Computed properties of Hf2TiSi3O12 (P2)

Hf2TiSi3O12 was derived from TiSiO4 (P2; itself made from SiO2 by substitution) by replacing 66.7% of the Ti by Hf in an ordered pattern.

Method
PBEsol: plane-wave DFT (VASP), gave the structure
r2SCAN0: hybrid DFT (VASP), at the PBEsol geometry
MACE-MPA-0: machine-learned potential, relaxed for itself

Computing times, on virtual CPUs of a shared server
Method | k-points | One run
PBEsol (VASP) | 4×4×2 | 4.5 min on 2 CPUs
r2SCAN0 (VASP) | 2×2×1 | 7.6 min on 2 CPUs
MACE-MPA-0 | n/a | under 1 s on 1 CPU
One run is the wall time to compute the 18-atom cell from scratch, at fixed geometry with those k-points, plus any analysis of its bands, orbitals and charges, which differs between methods.

The cell's proportions changed by 22% as it relaxed.

Structure
Monoclinic, P2 (No. 3), with a = 5.527 Å, b = 5.716 Å, c = 9.033 Å, β = 99.7°
O 2e (0.090, 0.967, 0.808), 2e (0.283, 0.822, 0.573), 2e (0.364, 0.183, 0.343), 2e (0.541, 0.658, 0.151), 2e (0.249, 0.339, 0.007), 2e (0.028, 0.523, 0.713)
Si 2e (0.211, 0.746, 0.734), 1c (1/2, 0.496, 0)
Hf 2e (0.087, 0.259, 0.189)
Ti 1d (1/2, 0.007, 1/2)

Hf has 5 O at 1.91 to 2.39 Å; Ti has 4 O at 1.80 to 1.81 Å; Si has 4 O at 1.62 to 1.66 Å.

Stability
At 0 K, MACE-MPA-0 finds no imaginary vibration in a supercell of 72 atoms.

Properties
Property | Method and value
Band gap (eV) | PBEsol gives 4.35, r2SCAN0 gives 7.32
Formation energy (eV/atom) | PBEsol gives −3.066, MACE-MPA-0 gives −3.168
Volume per atom (Å³) | PBEsol gives 15.63, MACE-MPA-0 gives 16.04
Bulk modulus (GPa) | MACE-MPA-0 gives 64
Harmonic-mean electron mass (m_e) | PBEsol gives 2.442

In PBEsol the gap is indirect; the valence edge is mainly O p; the conduction edge is mainly Ti d and Hf d.